Magnetic moments of VFeB (Pmma)

The starting structure is that of NbRuB (Pmma), with Ru replaced by Fe, and Nb replaced by V.

VASP relaxed the atoms and the lattice in PBE, with PBE PAW potentials (B, V_pv, Fe_pv), a 520 eV cutoff, Gaussian smearing of 0.1 eV and 3×9×5 k-points along the computed cell's own vectors. The spins are collinear and spin–orbit coupling is left out, so no moment has an orbital part. An atom's moment is the part within a sphere round it, so the atoms' moments needn't add up to the cell's. In a test, such moments on V to Ni lay typically 0.2 to 0.4 μB from measured ordered moments. In a test, a search of spin orders like the one below ended with antiparallel spins for three in four known antiferromagnets, and with parallel ones for seven in eight ferromagnets.

Computing times, on virtual CPUs of a shared Intel Xeon server
Method | k-points | Work | Runs | Total CPU time
PBE (VASP) | 3×9×5 | 1 cell of 18 atoms, relaxed | 8 | 3.2 h
A total includes any relaxation, mostly from another method's geometry, and further runs for band edges, spin states, other properties or references, whose cells and meshes can differ.

The PBE formation energy is against the pure elements, each relaxed by the same method, and has no fitted corrections. In a test on known compounds, such values lay typically 0.05 eV per atom from measured enthalpies, and over 0.18 in one case of ten. It doesn't show whether the crystal is stable against other compounds.

The crystal is orthorhombic (Pmma). Its 18-atom cell in fractional coordinates:
a, b, c = 9.93, 2.978, 5.794 Å; α, β, γ = 90°, 90°, 90°
B 0.25 0 0.9483
B 0.75 0 0.0517
B 0.0869 0.5 0.4487
B 0.9131 0.5 0.5513
B 0.4131 0.5 0.4487
B 0.5869 0.5 0.5513
V 0.9554 0 0.2702
V 0.0446 0 0.7298
V 0.5446 0 0.2702
V 0.4554 0 0.7298
V 0.25 0 0.3541
V 0.75 0 0.6459
Fe 0.1234 0.5 0.0745
Fe 0.8766 0.5 0.9255
Fe 0.3766 0.5 0.0745
Fe 0.6234 0.5 0.9255
Fe 0.25 0.5 0.6998
Fe 0.75 0.5 0.3002

Spin moments in μB, in the same order of atoms:
PBE: −0.01 0.01 0.01 −0.01 0.01 −0.01 −0.04 0.04 −0.04 0.04 −0.08 0.08 0.64 −0.64 0.64 −0.64 −0.91 0.91

Property | Method and value
Net spin moment of the 18-atom cell | PBE gives 0.00 μB
Formation energy | PBE gives −0.574 eV/atom
Volume | PBE gives 9.52 Å³ per atom

In PBE the state given has antiparallel spins that cancel, and no gap or one of under 0.1 eV. Its spins started with sizes of 3 μB on Fe. The crystal was first relaxed from a start with parallel spins, and two other patterns of signs were then tried at that geometry. The lower lay 10 meV per atom of Fe below the first state, so it was relaxed in its turn and is the one given. The first had parallel spins, with a net moment of 2.83 μB for this cell. An order that wasn't tried may lie lower. The relaxation kept the symmetry of the atoms and their starting spins. Any distortions of under 0.02 Å were then averaged out.